Relaxed structures: SrBiO2Br

Films of SrBiO2Br with (010) faces were cut to different thicknesses. Each has the bulk's composition, and bare surfaces. Indices refer to the conventional cell of the ordered crystal (P21/m). The in-plane lattice was held at the bulk's, and all atoms relaxed.

SrBiO2Br (P21/m), relaxed in r2SCAN+D3(BJ)-ATM:
{"group": "P2_1/m", "cell": {"a": 7.03, "b": 4.257, "c": 7.892, "beta": 104.83}, "sites": [["Bi", "2e", 0.1597, 0.75, 0.9115], ["Br", "2e", 0.4357, 0.25, 0.7006], ["O", "2e", 0.0082, 0.25, 0.3466], ["O", "2e", 0.0357, 0.25, 0.9119], ["Sr", "2e", 0.1759, 0.75, 0.4211]]}

The (010) surface of SrBiO2Br (P21/m), 4.2 Å film, relaxed in HSE06:
10
Lattice="7.9187 -0.0051 0 -1.7982 6.9037 0 0 0 15.1223" pbc="T T F"
Br 1.655 3.932 6.148
O 0.715 0.229 6.43
O 5.261 0.412 6.677
Sr 3.019 1.279 6.757
Bi 6.972 1.312 7.284
Bi -0.852 5.587 7.838
Sr 3.101 5.619 8.366
O 0.859 6.487 8.445
O 5.406 6.669 8.692
Br 4.465 2.966 8.974

The (010) surface of SrBiO2Br (P21/m), 4.2 Å film, relaxed in PBEsol:
10
Lattice="7.8695 0.0002 0 -1.7825 6.7528 0 0 0 15.1223" pbc="T T F"
Br 1.527 3.845 6.28
O 0.744 0.156 6.408
O 5.192 0.328 6.606
Sr 2.985 1.228 6.724
Bi 6.909 1.295 7.178
Bi -0.822 5.458 7.944
Sr 3.102 5.525 8.398
O 0.895 6.425 8.516
O 5.343 6.597 8.714
Br 4.56 2.908 8.842

The (010) surface of SrBiO2Br (P21/m), 4.2 Å film, relaxed in r2SCAN:
10
Lattice="7.922 -0.003 0 -1.7971 6.8593 0 0 0 15.1223" pbc="T T F"
Br 1.646 3.931 6.167
O 0.721 0.205 6.414
O 5.263 0.386 6.657
Sr 3.017 1.259 6.721
Bi 6.975 1.315 7.254
Bi -0.85 5.541 7.868
Sr 3.108 5.597 8.402
O 0.862 6.471 8.465
O 5.404 6.651 8.708
Br 4.479 2.925 8.955

The (010) surface of SrBiO2Br (P21/m), 4.2 Å film, relaxed in r2SCAN+D3(BJ)-ATM:
10
Lattice="7.8919 -0.0069 0 -1.7938 6.7978 0 0 0 15.1223" pbc="T T F"
Br 1.636 3.91 6.166
O 0.716 0.185 6.407
O 5.246 0.369 6.647
Sr 3.004 1.237 6.699
Bi 6.952 1.31 7.239
Bi -0.854 5.48 7.883
Sr 3.094 5.554 8.424
O 0.852 6.422 8.475
O 5.382 6.605 8.715
Br 4.462 2.881 8.956

The (010) surface of SrBiO2Br (P21/m), 6.4 Å film, relaxed in HSE06 (doubtful: the cell's symmetry or starting geometry may have kept it from a lower structure):
15
Lattice="7.9187 -0.0051 0 -1.7982 6.9037 0 0 0 17.2446" pbc="T T F"
O 5.202 0.047 6.504
Sr 2.967 0.979 6.508
Br 1.536 3.698 6.476
Bi 6.886 1.176 6.628
O -1.099 6.865 6.617
O 7.039 0.469 8.622
Br 4.795 2.973 8.622
Sr 3.104 5.604 8.622
Bi -0.89 5.909 8.622
O 0.975 6.821 8.622
Bi 6.886 1.176 10.617
O -1.099 6.865 10.627
O 5.202 0.047 10.741
Sr 2.967 0.979 10.737
Br 1.536 3.698 10.769

The (010) surface of SrBiO2Br (P21/m), 6.4 Å film, relaxed in PBEsol (doubtful: the cell's symmetry or starting geometry may have kept it from a lower structure):
15
Lattice="7.8695 0.0002 0 -1.7825 6.7528 0 0 0 17.2446" pbc="T T F"
O 5.145 0.045 6.484
Sr 2.941 0.989 6.516
Bi 6.861 1.164 6.626
Br 1.429 3.649 6.604
O -1.053 6.674 6.589
O 6.996 0.4 8.622
Br 4.815 2.924 8.622
Sr 3.111 5.509 8.622
Bi -0.829 5.713 8.622
O 1.012 6.722 8.622
Bi 6.861 1.164 10.618
Br 1.429 3.649 10.64
Sr 2.941 0.989 10.728
O -1.053 6.674 10.656
O 5.145 0.045 10.761

The (010) surface of SrBiO2Br (P21/m), 6.4 Å film, relaxed in r2SCAN (doubtful: the cell's symmetry or starting geometry may have kept it from a lower structure):
15
Lattice="7.922 -0.003 0 -1.7971 6.8593 0 0 0 17.2446" pbc="T T F"
O 5.205 0.037 6.494
Sr 2.971 0.984 6.5
Br 1.499 3.706 6.52
Bi 6.898 1.174 6.617
O -1.086 6.804 6.6
O 7.049 0.46 8.622
Br 4.78 2.935 8.622
Sr 3.12 5.572 8.622
Bi -0.872 5.846 8.622
O 0.985 6.791 8.622
Bi 6.898 1.174 10.627
O -1.086 6.804 10.645
Sr 2.971 0.984 10.744
Br 1.499 3.706 10.725
O 5.205 0.037 10.75

The (010) surface of SrBiO2Br (P21/m), 6.4 Å film, relaxed in r2SCAN+D3(BJ)-ATM (doubtful: the cell's symmetry or starting geometry may have kept it from a lower structure):
15
Lattice="7.8919 -0.0069 0 -1.7938 6.7978 0 0 0 17.2446" pbc="T T F"
O 5.188 0.028 6.492
Sr 2.958 0.971 6.495
Br 1.476 3.687 6.533
Bi 6.879 1.167 6.613
O -1.087 6.725 6.59
O 7.036 0.462 8.622
Br 4.761 2.906 8.622
Sr 3.109 5.524 8.622
Bi -0.871 5.776 8.622
O 0.976 6.739 8.622
Bi 6.879 1.167 10.632
Sr 2.958 0.971 10.75
Br 1.476 3.687 10.712
O -1.087 6.725 10.655
O 5.188 0.028 10.753

The (010) surface of SrBiO2Br (P21/m), 8.5 Å film, relaxed in HSE06:
20
Lattice="7.9187 -0.0051 0 -1.7982 6.9037 0 0 0 19.3669" pbc="T T F"
Br 1.661 4.228 6.233
O 0.767 0.504 6.6
O 5.289 0.626 6.576
Sr 3.047 1.53 6.637
Bi 6.964 1.678 7.029
Bi -0.797 6.073 8.304
Sr 3.147 5.906 8.424
O 2.781 0.178 8.606
O 7.143 0.458 8.772
Br 4.775 3.25 8.918
Br 1.346 3.648 10.448
O -1.023 6.441 10.594
O 3.34 6.721 10.761
Sr 2.974 0.993 10.943
Bi 6.917 0.826 11.063
Bi -0.844 5.221 12.338
Sr 3.073 5.368 12.729
O 0.832 6.273 12.791
O 5.353 6.395 12.766
Br 4.459 2.67 13.133

The (010) surface of SrBiO2Br (P21/m), 8.5 Å film, relaxed in PBEsol:
20
Lattice="7.8695 0.0002 0 -1.7825 6.7528 0 0 0 19.3669" pbc="T T F"
Br 1.508 4.061 6.391
O 5.21 0.483 6.531
O 0.77 0.359 6.561
Sr 3.002 1.408 6.609
Bi 6.903 1.562 6.954
Bi -0.772 5.842 8.345
Sr 3.131 5.729 8.464
O 2.784 0.16 8.61
O 7.076 0.404 8.755
Br 4.763 3.109 8.86
Br 1.324 3.644 10.507
O -0.989 6.349 10.612
O 3.303 6.593 10.757
Sr 2.956 1.023 10.903
Bi 6.859 0.911 11.022
Bi -0.816 5.19 12.413
Sr 3.085 5.345 12.757
O 0.877 6.27 12.835
O 5.317 6.394 12.806
Br 4.579 2.692 12.976

The (010) surface of SrBiO2Br (P21/m), 8.5 Å film, relaxed in r2SCAN:
20
Lattice="7.922 -0.003 0 -1.7971 6.8593 0 0 0 19.3669" pbc="T T F"
Br 1.67 4.242 6.221
O 0.772 0.519 6.596
O 5.297 0.642 6.574
Sr 3.051 1.535 6.63
Bi 6.974 1.706 7.041
Bi -0.791 6.019 8.3
Sr 3.161 5.868 8.429
O 2.792 0.179 8.603
O 7.141 0.461 8.78
Br 4.79 3.219 8.992
Br 1.335 3.638 10.374
O -1.016 6.395 10.587
O 3.333 6.677 10.764
Sr 2.964 0.988 10.938
Bi 6.915 0.837 11.067
Bi -0.849 5.15 12.326
Sr 3.074 5.321 12.737
O 0.828 6.214 12.793
O 5.353 6.338 12.771
Br 4.455 2.615 13.146

The (010) surface of SrBiO2Br (P21/m), 8.5 Å film, relaxed in r2SCAN+D3(BJ)-ATM:
20
Lattice="7.8919 -0.0069 0 -1.7938 6.7978 0 0 0 19.3669" pbc="T T F"
Br 1.663 4.231 6.209
O 0.766 0.524 6.594
O 5.284 0.655 6.577
Sr 3.04 1.532 6.631
Bi 6.955 1.719 7.053
Bi -0.794 5.958 8.297
Sr 3.152 5.819 8.431
O 2.781 0.182 8.603
O 7.117 0.467 8.785
Br 4.781 3.192 9.035
Br 1.317 3.598 10.332
O -1.019 6.324 10.581
O 3.317 6.609 10.764
Sr 2.946 0.972 10.936
Bi 6.892 0.833 11.069
Bi -0.857 5.071 12.314
Sr 3.058 5.259 12.736
O 0.814 6.136 12.79
O 5.332 6.267 12.773
Br 4.435 2.559 13.158
